Relaxed structures: HfTi2SiO8

One point defect at a time was put into HfTi2SiO8: O vacancy (next to 2 Hf and 1 Ti); Si-on-Ti antisite. The perfect cell has 48 atoms. Its lattice was held, and the atoms relaxed.

HfTi2SiO8 (P2/m), relaxed in r2SCAN:
{"group": "P2/m", "cell": {"a": 4.521, "b": 2.974, "c": 9.159, "beta": 90.81}, "sites": [["Hf", "1g", 0.5, 0, 0.5], ["O", "2m", 0.1881, 0, 0.3266], ["O", "2m", 0.2203, 0, 0.8668], ["O", "2n", 0.2838, 0.5, 0.6053], ["O", "2n", 0.3179, 0.5, 0.0884], ["Si", "1d", 0.5, 0, 0], ["Ti", "2n", 0.0006, 0.5, 0.23]]}

HfTi2SiO8 (P2/m), relaxed in r2SCAN+rVV10:
{"group": "P2/m", "cell": {"a": 4.505, "b": 2.968, "c": 9.148, "beta": 90.82}, "sites": [["Hf", "1g", 0.5, 0, 0.5], ["O", "2m", 0.1898, 0, 0.3264], ["O", "2m", 0.2206, 0, 0.8665], ["O", "2n", 0.2821, 0.5, 0.6049], ["O", "2n", 0.3174, 0.5, 0.0882], ["Si", "1d", 0.5, 0, 0], ["Ti", "2n", 0.0007, 0.5, 0.2301]]}

A neutral O vacancy (next to 2 Hf and 1 Ti) in HfTi2SiO8 (P2/m), 48-atom cell, spin-polarized, relaxed in r2SCAN:
47
Lattice="-4.5209 -5.9473 -0.0322 -4.5209 5.9473 -0.0322 4.4564 0 -9.1261" pbc="T T T"
Si 2.218 0.041 -9.11
Si -2.303 2.933 -9.143
O -1.494 -4.459 -8.358
O -1.495 -1.487 -8.36
O -1.494 1.485 -8.358
O -1.483 4.46 -8.346
O -3.575 0.012 -7.966
O 0.945 -2.975 -7.929
O 0.945 0.001 -7.929
O 0.945 2.961 -7.934
Ti -0.053 -4.454 -7.061
Ti -0.053 1.481 -7.061
Ti -0.037 4.46 -7.056
Ti -0.07 -1.487 -7.037
O -0.894 -2.975 -6.16
O -5.387 -0.001 -6.17
O -0.894 0.001 -6.16
O -0.866 2.974 -6.138
O -3.243 -1.487 -5.601
O -3.256 1.514 -5.573
O 1.263 -1.487 -5.544
O 1.265 1.459 -5.541
Hf -2.316 -2.964 -4.574
Hf -2.316 -0.009 -4.574
Hf 2.215 0.021 -4.589
Hf -2.306 2.952 -4.621
O -5.846 1.493 -3.657
O -1.321 -1.487 -3.618
O -1.325 1.481 -3.625
O -3.786 -2.904 -3.092
O -3.786 -0.069 -3.092
O -3.632 2.981 -3.051
O 0.889 -0.007 -3.019
Ti -4.549 -4.505 -2.142
Ti -4.549 1.531 -2.142
Ti -4.546 4.46 -2.131
Ti -4.448 -1.487 -2
O -5.55 -2.949 -1.279
O -5.55 -0.024 -1.279
O -1.016 0.017 -1.215
O -5.537 2.957 -1.248
O -3.093 -4.454 -0.838
O -3.059 -1.487 -0.807
O -3.093 1.481 -0.838
O -3.104 4.46 -0.813
Si -6.794 -0.017 -0.065
Si -2.273 2.99 -0.032

A neutral O vacancy (next to 2 Hf and 1 Ti) in HfTi2SiO8 (P2/m), 48-atom cell, spin-polarized, relaxed in PBEsol (doubtful):
47
Lattice="-4.5174 -5.9254 -0.0309 -4.5174 5.9254 -0.0309 4.4557 0 -9.1308" pbc="T T T"
Si -2.287 2.936 -9.15
Si 2.23 0.026 -9.119
O -1.489 -4.443 -8.365
O -1.493 -1.481 -8.364
O -1.489 1.48 -8.365
O -1.476 4.444 -8.351
O -3.578 0.01 -7.964
O 0.946 -2.961 -7.93
O 0.946 -0.002 -7.93
O 0.939 2.953 -7.933
Ti -0.048 -4.435 -7.068
Ti -0.068 -1.481 -7.052
Ti -0.048 1.472 -7.068
Ti -0.036 4.444 -7.039
O -0.907 -2.966 -6.156
O -5.408 0.002 -6.163
O -0.907 0.003 -6.156
O -0.89 2.961 -6.133
O -3.255 -1.481 -5.582
O -3.273 1.499 -5.561
O 1.239 -1.481 -5.531
O 1.245 1.464 -5.53
Hf -2.289 -2.952 -4.582
Hf -2.289 -0.011 -4.582
Hf 2.204 0.028 -4.611
Hf -2.313 2.935 -4.642
O -1.31 -1.481 -3.61
O -5.847 1.471 -3.648
O -1.329 1.491 -3.617
O -3.77 -2.902 -3.091
O -3.77 -0.061 -3.091
O 0.873 -0.004 -3.013
O -3.644 2.967 -3.044
Ti -4.536 -4.455 -2.145
Ti -4.536 1.492 -2.145
Ti -4.511 4.444 -2.142
Ti -4.446 -1.481 -2.009
O -5.534 -2.946 -1.276
O -5.534 -0.017 -1.276
O -5.508 2.955 -1.261
O -0.991 0.007 -1.23
O -3.087 -4.431 -0.846
O -3.051 -1.481 -0.815
O -3.087 1.468 -0.846
O -3.097 4.444 -0.825
Si -6.788 -0.007 -0.054
Si -2.27 2.97 -0.023

A neutral O vacancy (next to 2 Hf and 1 Ti) in HfTi2SiO8 (P2/m), 48-atom cell, spin-polarized, relaxed in r2SCAN+rVV10:
47
Lattice="-4.505 -5.9361 -0.0324 -4.505 5.9361 -0.0324 4.4403 0 -9.1154" pbc="T T T"
Si 2.209 0.038 -9.101
Si -2.296 2.93 -9.133
O -1.488 -1.484 -8.35
O -1.487 -4.448 -8.35
O -1.487 1.48 -8.35
O -1.479 4.452 -8.337
O -3.564 0.013 -7.956
O 0.942 -2.967 -7.918
O 0.942 -0.001 -7.918
O 0.941 2.955 -7.924
Ti -0.052 -4.446 -7.049
Ti -0.067 -1.484 -7.025
Ti -0.052 1.477 -7.049
Ti -0.038 4.452 -7.046
O -0.898 -2.97 -6.154
O -5.373 0.002 -6.164
O -0.898 0.002 -6.154
O -0.868 2.966 -6.131
O -3.237 -1.484 -5.598
O -3.248 1.516 -5.567
O 1.252 -1.484 -5.535
O 1.257 1.452 -5.534
Hf -2.309 -2.96 -4.571
Hf -2.309 -0.008 -4.571
Hf 2.212 0.019 -4.576
Hf -2.293 2.949 -4.609
O -5.821 1.494 -3.652
O -1.309 -1.484 -3.617
O -1.316 1.474 -3.62
O -3.776 -2.897 -3.095
O -3.776 -0.071 -3.095
O 0.894 0.003 -3.015
O -3.611 2.966 -3.048
Ti -4.535 -4.497 -2.137
Ti -4.535 1.529 -2.137
Ti -4.523 4.452 -2.134
Ti -4.435 -1.484 -2.004
O -5.532 -2.944 -1.28
O -5.532 -0.025 -1.28
O -1.011 0.014 -1.216
O -5.516 2.954 -1.248
O -3.084 -4.441 -0.837
O -3.051 -1.484 -0.808
O -3.084 1.473 -0.837
O -3.095 4.452 -0.812
Si -6.768 -0.016 -0.062
Si -2.263 2.984 -0.029

A neutral Si-on-Ti antisite in HfTi2SiO8 (P2/m), 48-atom cell, relaxed in r2SCAN:
48
Lattice="-4.5209 -5.9473 -0.0322 -4.5209 5.9473 -0.0322 4.4564 0 -9.1261" pbc="T T T"
O -1.461 -4.54 -8.39
O -1.537 -1.487 -8.421
O -1.461 1.567 -8.39
O -1.493 4.46 -8.333
O 0.937 -2.977 -7.955
O -3.563 0.011 -7.96
O 0.937 0.003 -7.955
O 0.958 2.963 -7.928
Ti -0.053 -4.477 -7.079
Ti -0.059 -1.487 -7.105
Ti -0.053 1.503 -7.079
Ti -0.061 4.46 -6.974
O -0.889 -2.968 -6.187
O -5.407 -0.005 -6.175
O -0.889 -0.005 -6.187
O -0.886 2.978 -6.142
O 1.248 -1.487 -5.56
O -3.239 -1.487 -5.527
O -3.267 1.47 -5.532
O 1.254 1.504 -5.5
Hf -2.237 -2.976 -4.579
Hf -2.237 0.002 -4.579
Hf 2.156 -0.008 -4.514
Hf -2.364 2.982 -4.546
O -5.816 -1.487 -3.662
O -5.84 1.464 -3.628
O -1.319 1.509 -3.596
O -1.292 -1.487 -3.486
O -3.686 -3.002 -3.012
O -3.686 0.028 -3.012
O -3.76 3.11 -2.977
O 0.761 -0.136 -2.945
Ti -4.523 -1.487 -2.165
Ti -4.528 -4.476 -2.133
Ti -4.528 1.503 -2.133
Si -4.597 4.46 -2.14
O -5.529 -2.981 -1.269
O -0.947 -0.123 -1.262
O -5.529 0.007 -1.269
O -5.468 3.097 -1.294
O -3.062 -4.472 -0.86
O -3.062 1.498 -0.86
O -3.192 4.46 -0.894
O -3.079 -1.487 -0.834
Si -6.84 -0.029 -0.113
Si -2.319 3.002 -0.081
Si -2.209 -0.04 -0.017
Si -6.73 3.013 -0.05

A neutral Si-on-Ti antisite in HfTi2SiO8 (P2/m), 48-atom cell, relaxed in PBEsol:
48
Lattice="-4.5174 -5.9254 -0.0309 -4.5174 5.9254 -0.0309 4.4557 0 -9.1308" pbc="T T T"
O -1.465 -4.49 -8.392
O -1.528 -1.481 -8.415
O -1.465 1.528 -8.392
O -1.489 4.444 -8.338
O -3.574 0.013 -7.956
O 0.937 -2.966 -7.949
O 0.937 0.003 -7.949
O 0.943 2.95 -7.926
Ti -0.056 -4.462 -7.067
Ti -0.051 -1.481 -7.107
Ti -0.056 1.499 -7.067
Ti -0.07 4.444 -6.983
O -0.889 -2.954 -6.186
O -5.414 0 -6.18
O -0.889 -0.009 -6.186
O -0.896 2.963 -6.149
O 1.244 -1.481 -5.559
O -3.245 -1.481 -5.528
O -3.271 1.462 -5.532
O 1.246 1.501 -5.501
Hf -2.229 -2.962 -4.585
Hf -2.229 -0.001 -4.585
Hf 2.151 -0.007 -4.512
Hf -2.367 2.969 -4.543
O -5.804 -1.481 -3.671
O -5.827 1.458 -3.635
O -1.309 1.504 -3.604
O -1.286 -1.481 -3.49
O -3.677 -2.989 -3.018
O -3.677 0.027 -3.018
O -3.746 3.093 -2.973
O 0.771 -0.13 -2.942
Ti -4.518 -1.481 -2.173
Ti -4.519 -4.451 -2.143
Ti -4.519 1.488 -2.143
Si -4.582 4.444 -2.125
O -5.517 -2.968 -1.278
O -0.936 -0.112 -1.261
O -5.517 0.005 -1.278
O -5.454 3.075 -1.292
O -3.057 -4.438 -0.863
O -3.057 1.476 -0.863
O -3.182 4.444 -0.887
O -3.078 -1.481 -0.841
Si -6.821 -0.015 -0.096
Si -6.734 2.993 -0.058
Si -2.304 2.978 -0.065
Si -2.217 -0.03 -0.027

A neutral Si-on-Ti antisite in HfTi2SiO8 (P2/m), 48-atom cell, relaxed in r2SCAN+rVV10:
48
Lattice="-4.505 -5.9361 -0.0324 -4.505 5.9361 -0.0324 4.4403 0 -9.1154" pbc="T T T"
O -1.455 -4.525 -8.382
O -1.529 -1.484 -8.412
O -1.455 1.557 -8.382
O -1.486 4.452 -8.325
O 0.935 -2.972 -7.943
O -3.552 0.009 -7.948
O 0.935 0.004 -7.943
O 0.953 2.959 -7.916
Ti -0.054 -4.468 -7.065
Ti -0.058 -1.484 -7.097
Ti -0.054 1.5 -7.065
Ti -0.061 4.452 -6.968
O -0.893 -2.962 -6.181
O -5.397 -0.003 -6.169
O -0.893 -0.006 -6.181
O -0.892 2.971 -6.137
O 1.235 -1.484 -5.553
O -3.236 -1.484 -5.519
O -3.264 1.466 -5.525
O 1.241 1.502 -5.492
Hf -2.229 -2.969 -4.572
Hf -2.229 0.001 -4.572
Hf 2.15 -0.008 -4.511
Hf -2.355 2.976 -4.544
O -5.789 -1.484 -3.663
O -5.814 1.461 -3.627
O -1.309 1.507 -3.595
O -1.283 -1.484 -3.482
O -3.666 -2.996 -3.009
O -3.666 0.028 -3.009
O -3.739 3.103 -2.973
O 0.766 -0.135 -2.94
Ti -4.507 -1.484 -2.164
Ti -4.512 -4.468 -2.133
Ti -4.512 1.5 -2.133
Si -4.575 4.452 -2.135
O -5.51 -2.974 -1.272
O -0.943 -0.121 -1.262
O -5.51 0.006 -1.272
O -5.448 3.089 -1.294
O -3.052 -4.461 -0.859
O -3.052 1.493 -0.859
O -3.182 4.452 -0.891
O -3.07 -1.484 -0.833
Si -6.813 -0.026 -0.111
Si -6.708 3.006 -0.051
Si -2.308 2.994 -0.078
Si -2.203 -0.037 -0.019
